Relaxed structures: LiCl2

In LiCl2, one Li atom in 8 was replaced by Na or Mg. All runs used one cell of 24 atoms, in which the atoms and the lattice relaxed.

Na substituting for Li in LiCl2 (P-1), 1 in 8, relaxed in PBEsol:
24
Lattice="8.1715 -0.0039 0.0621 4.0868 6.9836 0.2233 -4.1563 -0.6634 9.9389" pbc="T T T"
Cl 2.038 2.679 0.697
Cl 4.051 6.556 1.23
Cl 6.12 3.127 1.289
Cl 8.195 6.553 1.26
Na 2.029 4.667 2.523
Cl 2.018 2.101 3.757
Li 6.104 4.262 3.788
Cl 6.103 1.889 3.919
Cl 4.143 5.526 3.937
Li 0.058 0.87 3.986
Li 3.973 0.867 4.016
Cl 8.065 5.523 3.967
Li 2 2.154 6.193
Li 6.083 1.92 6.422
Li 4.016 5.461 6.399
Li 8.154 5.459 6.43
Cl 0.029 0.839 6.473
Cl 3.964 0.837 6.503
Cl 6.083 4.309 6.565
Cl 1.995 4.391 6.83
Cl 6.066 3.047 8.911
Cl 0.074 -0.305 9.096
Cl 3.883 -0.307 9.126
Cl 1.977 3.371 9.38

Na substituting for Li in LiCl2 (P-1), 1 in 8, relaxed in r2SCAN0 (doubtful: it relaxed to a cell whose proportions differ from the given one's by over 8%):
24
Lattice="8.0441 -0.0035 0.0632 4.0229 6.8948 0.2988 -4.096 -0.5692 10.7019" pbc="T T T"
Cl 2.007 2.725 0.824
Cl 6.025 3.044 1.27
Cl 4.043 6.474 1.3
Cl 8.012 6.471 1.33
Na 1.996 4.599 2.892
Cl 1.985 2.133 4.098
Cl 6.006 2.026 4.221
Cl 4.049 5.554 4.295
Cl 7.965 5.553 4.325
Li 0.024 0.942 4.439
Li 3.939 0.941 4.47
Li 6.004 4.345 4.592
Li 1.966 2.161 6.563
Li 5.987 1.959 6.717
Li 3.906 5.416 6.737
Li 8.069 5.414 6.77
Cl 0 0.854 6.88
Cl 3.925 0.852 6.911
Cl 5.985 4.296 7.042
Cl 1.961 4.336 7.311
Cl 5.967 3.108 9.847
Cl 0.039 -0.299 9.879
Cl 3.848 -0.3 9.91
Cl 1.942 3.261 10.142

Na substituting for Li in LiCl2 (P-1), 1 in 8, relaxed in HSE06 (doubtful: it relaxed to a cell whose proportions differ from the given one's by over 8%):
24
Lattice="8.1109 -0.0033 0.0586 4.0547 6.9817 0.5166 -4.1379 -0.272 11.0194" pbc="T T T"
Cl 2.021 2.908 1.036
Cl 6.075 3.148 1.372
Cl 4.089 6.632 1.574
Cl 8.06 6.631 1.603
Na 2.005 4.8 3.205
Cl 1.996 2.289 4.319
Cl 6.051 2.269 4.43
Li -0.002 1.116 4.619
Li 3.988 1.115 4.648
Cl 4.075 5.814 4.612
Cl 8.027 5.812 4.64
Li 6.048 4.595 4.891
Li 1.978 2.263 6.792
Li 6.033 2.11 6.912
Cl 3.976 0.949 7.081
Cl -0.025 0.951 7.052
Li 3.923 5.586 7.064
Li 8.143 5.584 7.094
Cl 6.031 4.45 7.333
Cl 1.973 4.445 7.579
Cl 0.008 -0.013 10.215
Cl 3.896 -0.015 10.243
Cl 6.009 3.479 10.309
Cl 1.952 3.559 10.514

Mg substituting for Li in LiCl2 (P-1), 1 in 8, spin-polarized, relaxed in PBEsol:
24
Lattice="7.8188 -0.0231 0.1155 3.8939 6.6696 0.2018 -3.9119 -0.6012 10.5625" pbc="T T T"
Cl 1.982 2.85 0.844
Cl 3.915 6.341 1.019
Cl 5.872 2.897 1.061
Cl 7.812 6.315 1.063
Mg 1.975 3.93 2.89
Cl 3.857 5.177 3.595
Cl 7.896 5.164 3.648
Cl 5.884 1.753 3.758
Li 5.867 4.007 4.079
Cl 1.97 1.894 4.178
Li -0.097 0.665 4.429
Li 4.023 0.647 4.497
Cl 5.825 4.353 6.445
Li 1.93 2.006 6.71
Cl -0.08 0.788 6.812
Cl 3.929 0.778 6.879
Cl 1.906 4.253 7.16
Li 5.832 2.096 7.394
Li 3.997 5.054 7.868
Li 7.619 5.029 7.954
Cl 5.851 3.557 9.274
Cl -0.008 -0.079 9.585
Cl 3.914 -0.079 9.655
Cl 1.939 3.149 9.762

Mg substituting for Li in LiCl2 (P-1), 1 in 8, spin-polarized, relaxed in r2SCAN0:
24
Lattice="7.8195 -0.0551 0.2064 3.8715 6.7054 0.0571 -3.7907 -0.8971 10.7515" pbc="T T T"
Cl 3.984 6.379 0.818
Cl 2.097 2.812 0.919
Cl 7.829 6.301 0.854
Cl 5.935 2.911 0.959
Mg 2.02 3.786 3.028
Cl 3.905 5.046 3.653
Cl 7.922 4.999 3.729
Cl 5.929 1.649 3.827
Cl 2.029 1.701 4.212
Li 5.893 3.884 4.332
Li -0.099 0.562 4.453
Li 4.117 0.493 4.605
Li 1.956 1.829 6.694
Cl 5.795 4.112 6.684
Cl -0.085 0.665 6.852
Cl 3.948 0.603 7.007
Cl 1.869 4.077 7.096
Li 3.862 5.089 7.576
Li 5.835 1.908 7.69
Li 7.662 4.987 7.857
Cl 6.065 3.168 9.685
Cl 0.181 -0.387 9.79
Cl 2.078 2.831 9.901
Cl 4.078 -0.366 9.96

Mg substituting for Li in LiCl2 (P-1), 1 in 8, spin-polarized, relaxed in HSE06:
24
Lattice="7.9097 -0.0476 0.184 3.9226 6.8079 0.0509 -3.8682 -0.904 10.856" pbc="T T T"
Cl 7.9 6.392 0.81
Cl 4.02 6.465 0.77
Cl 2.086 2.89 0.953
Cl 5.995 2.926 0.982
Mg 2.036 3.878 3.064
Cl 3.938 5.144 3.684
Cl 8.023 5.108 3.771
Cl 5.991 1.714 3.894
Cl 2.039 1.784 4.267
Li 5.962 3.971 4.365
Li -0.102 0.594 4.479
Li 4.154 0.545 4.615
Cl 5.864 4.177 6.743
Li 1.965 1.855 6.76
Cl -0.088 0.661 6.897
Cl 3.985 0.619 7.034
Cl 1.895 4.106 7.235
Li 3.901 5.171 7.595
Li 5.899 1.93 7.727
Li 7.771 5.091 7.834
Cl 6.092 3.181 9.736
Cl 0.118 -0.396 9.855
Cl 4.06 -0.375 9.998
Cl 2.066 2.845 10.021
